Relaxed structures: LaAl2Ge2

Films of LaAl2Ge2 with (11-20) faces were cut to different thicknesses. Each has the bulk's composition, and bare surfaces. The in-plane lattice was held at the bulk's, and all atoms relaxed.

LaAl2Ge2 (P-3m1), relaxed in vdW-DF-C09 (SIESTA):
{"group": "P-3m1", "cell": {"a": 4.312, "c": 6.951}, "sites": [["Al", "2d", "1/3", "2/3", 0.6395], ["Ge", "2d", "1/3", "2/3", 0.2676], ["La", "1a", 0, 0, 0]]}

The (11-20) surface of LaAl2Ge2 (P-3m1), 6.5 Å film, relaxed in PBE (GPAW):
15
Lattice="7.0006 0 0 0 7.5295 0 0 0 17.347" pbc="T T F"
Ge 5.124 1.349 6.345
Ge 1.877 6.181 6.345
La 0 3.765 6.566
Al 2.619 1.102 6.742
Al 4.382 6.428 6.742
La 0 0 8.673
Al 4.546 2.386 8.673
Ge 1.833 2.578 8.673
Ge 5.167 4.952 8.673
Al 2.454 5.144 8.673
Al 2.619 1.102 10.605
Al 4.382 6.428 10.605
La 0 3.765 10.781
Ge 5.124 1.349 11.002
Ge 1.877 6.181 11.002

The (11-20) surface of LaAl2Ge2 (P-3m1), 6.5 Å film, relaxed in vdW-DF-C09 (SIESTA):
15
Lattice="6.9492 0 0 0 7.47 0 0 0 17.347" pbc="T T F"
Ge 5.112 1.328 6.351
Ge 1.838 6.142 6.351
La 0 3.735 6.572
Al 2.588 1.128 6.71
Al 4.361 6.342 6.71
La 0 0 8.673
Al 4.521 2.361 8.673
Ge 1.808 2.559 8.673
Ge 5.142 4.911 8.673
Al 2.428 5.109 8.673
Al 2.588 1.128 10.637
Al 4.361 6.342 10.637
La 0 3.735 10.775
Ge 5.112 1.328 10.996
Ge 1.838 6.142 10.996
